Relaxed structures: Zr3TiSe8

In Zr3TiSe8, one Zr atom in 6 was replaced by V or In. All runs used one cell of 24 atoms, in which the atoms and the lattice relaxed.

Zr3TiSe8 (R-3m), relaxed in r2SCAN+D3(BJ) (our DFT code):
{"group": "R-3m", "cell": {"a": 7.466, "c": 18.915}, "sites": [["Se", "6c", 0, 0, 0.2505], ["Se", "18h", 0.0121, 0.5061, 0.2481], ["Ti", "3b", 0, 0, 0.5], ["Zr", "9d", 0, 0.5, 0.5]]}

Zr3TiSe8 (R-3m), relaxed in rVV10 (our DFT code):
{"group": "R-3m", "cell": {"a": 7.536, "c": 18.948}, "sites": [["Se", "6c", 0, 0, 0.2479], ["Se", "18h", 0.0117, 0.5059, 0.7497], ["Ti", "3a", 0, 0, 0], ["Zr", "9e", 0, 0.5, 0]]}

Zr3TiSe8 (R-3m), relaxed in optPBE-vdW (VASP):
{"group": "R-3m", "cell": {"a": 7.525, "c": 19.444}, "sites": [["Se", "6c", 0, 0, 0.2496], ["Se", "18h", 0.0115, 0.5058, 0.2472], ["Ti", "3b", 0, 0, 0.5], ["Zr", "9d", 0, 0.5, 0.5]]}

Zr3TiSe8 (R-3m), relaxed in HSE06+D3(BJ) (our DFT code):
{"group": "R-3m", "cell": {"a": 7.363, "c": 18.271}, "sites": [["Se", "6c", 0, 0, 0.2466], ["Se", "18h", 0.0129, 0.5065, 0.7511], ["Ti", "3a", 0, 0, 0], ["Zr", "9e", 0, 0.5, 0]]}

V substituting for Zr in Zr3TiSe8 (R-3m), 1 in 6, spin-polarized, relaxed in r2SCAN+D3(BJ) (our DFT code):
{"group": "C2/m", "cell": {"a": 12.756, "b": 7.385, "c": 13.264, "beta": 108.45}, "sites": [["Se", "4i", 0.1187, 0, 0.8768], ["Se", "4i", 0.1198, 0.5, 0.8758], ["Se", "4i", 0.1199, 0, 0.3759], ["Se", "4i", 0.1248, 0.5, 0.3723], ["Se", "8j", 0.116, 0.249, 0.1193], ["Se", "8j", 0.121, 0.2408, 0.624], ["Ti", "2b", 0, 0.5, 0], ["Ti", "2c", 0, 0, 0.5], ["V", "2a", 0, 0, 0], ["Zr", "2d", 0, 0.5, 0.5], ["Zr", "4e", 0.25, 0.25, 0], ["Zr", "4f", 0.25, 0.25, 0.5]]}

V substituting for Zr in Zr3TiSe8 (R-3m), 1 in 6, spin-polarized, relaxed in rVV10 (our DFT code):
{"group": "C2/m", "cell": {"a": 12.884, "b": 7.445, "c": 13.311, "beta": 108.54}, "sites": [["Se", "4i", 0.1178, 0, 0.8747], ["Se", "4i", 0.1192, 0.5, 0.8736], ["Se", "4i", 0.1193, 0, 0.3737], ["Se", "4i", 0.1241, 0.5, 0.3699], ["Se", "8j", 0.1165, 0.2477, 0.1215], ["Se", "8j", 0.1218, 0.241, 0.6262], ["Ti", "2b", 0, 0.5, 0], ["Ti", "2c", 0, 0, 0.5], ["V", "2a", 0, 0, 0], ["Zr", "2d", 0, 0.5, 0.5], ["Zr", "4e", 0.25, 0.25, 0], ["Zr", "4f", 0.25, 0.25, 0.5]]}

V substituting for Zr in Zr3TiSe8 (R-3m), 1 in 6, spin-polarized, relaxed in optPBE-vdW (VASP):
{"group": "C2/m", "cell": {"a": 12.85, "b": 7.434, "c": 13.615, "beta": 108.07}, "sites": [["Se", "4i", 0.1189, 0, 0.8783], ["Se", "4i", 0.1204, 0.5, 0.877], ["Se", "4i", 0.1207, 0, 0.3773], ["Se", "4i", 0.1253, 0.5, 0.3737], ["Se", "8j", 0.1156, 0.2479, 0.1181], ["Se", "8j", 0.1207, 0.2412, 0.6226], ["Ti", "2b", 0, 0.5, 0], ["Ti", "2c", 0, 0, 0.5], ["V", "2a", 0, 0, 0], ["Zr", "2d", 0, 0.5, 0.5], ["Zr", "4e", 0.25, 0.25, 0], ["Zr", "4f", 0.25, 0.25, 0.5]]}

In substituting for Zr in Zr3TiSe8 (R-3m), 1 in 6, relaxed in r2SCAN+D3(BJ) (our DFT code):
{"group": "C2/m", "cell": {"a": 12.888, "b": 7.493, "c": 13.277, "beta": 108.91}, "sites": [["In", "2a", 0, 0, 0], ["Se", "4i", 0.1199, 0, 0.3772], ["Se", "4i", 0.1203, 0.5, 0.876], ["Se", "4i", 0.1248, 0.5, 0.3738], ["Se", "4i", 0.1278, 0, 0.8713], ["Se", "8j", 0.1209, 0.2408, 0.6226], ["Se", "8j", 0.1228, 0.2662, 0.1241], ["Ti", "2b", 0, 0.5, 0], ["Ti", "2c", 0, 0, 0.5], ["Zr", "2d", 0, 0.5, 0.5], ["Zr", "4e", 0.25, 0.25, 0], ["Zr", "4f", 0.25, 0.25, 0.5]]}

In substituting for Zr in Zr3TiSe8 (R-3m), 1 in 6, relaxed in rVV10 (our DFT code):
{"group": "C2/m", "cell": {"a": 13.042, "b": 7.585, "c": 13.302, "beta": 108.95}, "sites": [["In", "2a", 0, 0, 0], ["Se", "4i", 0.1197, 0, 0.3751], ["Se", "4i", 0.1204, 0.5, 0.874], ["Se", "4i", 0.1245, 0.5, 0.3719], ["Se", "4i", 0.1286, 0, 0.8687], ["Se", "8j", 0.1213, 0.241, 0.6245], ["Se", "8j", 0.1238, 0.268, 0.1265], ["Ti", "2b", 0, 0.5, 0], ["Ti", "2c", 0, 0, 0.5], ["Zr", "2d", 0, 0.5, 0.5], ["Zr", "4e", 0.25, 0.25, 0], ["Zr", "4f", 0.25, 0.25, 0.5]]}

In substituting for Zr in Zr3TiSe8 (R-3m), 1 in 6, relaxed in optPBE-vdW (VASP):
{"group": "C2/m", "cell": {"a": 12.975, "b": 7.553, "c": 13.723, "beta": 108.46}, "sites": [["In", "2a", 0, 0, 0], ["Se", "4i", 0.1208, 0, 0.3793], ["Se", "4i", 0.1214, 0.5, 0.878], ["Se", "4i", 0.1255, 0.5, 0.376], ["Se", "4i", 0.1297, 0, 0.8728], ["Se", "8j", 0.1204, 0.2412, 0.6205], ["Se", "8j", 0.1231, 0.2681, 0.1226], ["Ti", "2b", 0, 0.5, 0], ["Ti", "2c", 0, 0, 0.5], ["Zr", "2d", 0, 0.5, 0.5], ["Zr", "4e", 0.25, 0.25, 0], ["Zr", "4f", 0.25, 0.25, 0.5]]}

In substituting for Zr in Zr3TiSe8 (R-3m), 1 in 6, relaxed in HSE06+D3(BJ) (our DFT code):
{"group": "C2/m", "cell": {"a": 12.662, "b": 7.354, "c": 12.921, "beta": 108.92}, "sites": [["In", "2a", 0, 0, 0], ["Se", "4i", 0.1184, 0, 0.3727], ["Se", "4i", 0.1186, 0.5, 0.8716], ["Se", "4i", 0.1238, 0.5, 0.3696], ["Se", "4i", 0.1267, 0, 0.8669], ["Se", "8j", 0.1219, 0.2402, 0.6269], ["Se", "8j", 0.1238, 0.2668, 0.1287], ["Ti", "2b", 0, 0.5, 0], ["Ti", "2c", 0, 0, 0.5], ["Zr", "2d", 0, 0.5, 0.5], ["Zr", "4e", 0.25, 0.25, 0], ["Zr", "4f", 0.25, 0.25, 0.5]]}
